Relaxed structures: NaAgH2O2

A uniaxial stress strained NaAgH2O2 along [100]. Positive strain is tensile. Indices refer to the conventional cell of the ordered crystal (P21212). The atoms and the rest of the lattice relaxed, so that the only stress is the imposed one.

NaAgH2O2 (P21212), +1% uniaxial strain along [100], relaxed in PBEsol (VASP):
{"group": "P2_12_12", "cell": {"a": 6.459, "b": 6.745, "c": 2.943}, "sites": [["Ag", "2a", 0, 0, 0.8115], ["H", "4c", 0.2385, 0.2657, 0.5369], ["Na", "2b", 0, 0.5, 0.7879], ["O", "4c", 0.2311, 0.3272, 0.2329]]}

NaAgH2O2 (P21212), +2% uniaxial strain along [100], relaxed in PBEsol (VASP):
{"group": "P2_12_12", "cell": {"a": 6.522, "b": 6.706, "c": 2.942}, "sites": [["Ag", "2a", 0, 0, 0.8111], ["H", "4c", 0.2382, 0.2665, 0.5357], ["Na", "2b", 0, 0.5, 0.788], ["O", "4c", 0.2315, 0.3295, 0.2328]]}

NaAgH2O2 (P21212), +3% uniaxial strain along [100], relaxed in PBEsol (VASP):
{"group": "P2_12_12", "cell": {"a": 6.586, "b": 6.67, "c": 2.939}, "sites": [["Ag", "2a", 0, 0, 0.8107], ["H", "4c", 0.2386, 0.2676, 0.5354], ["Na", "2b", 0, 0.5, 0.7886], ["O", "4c", 0.2321, 0.3314, 0.2327]]}

NaAgH2O2 (P21212), +3% uniaxial strain along [100], other dimensions held, relaxed in PBEsol (VASP):
{"group": "P2_12_12", "cell": {"a": 6.586, "b": 6.78, "c": 2.948}, "sites": [["Ag", "2a", 0, 0, 0.8027], ["H", "4c", 0.2385, 0.2712, 0.5355], ["Na", "2b", 0, 0.5, 0.7892], ["O", "4c", 0.2315, 0.3358, 0.2359]]}
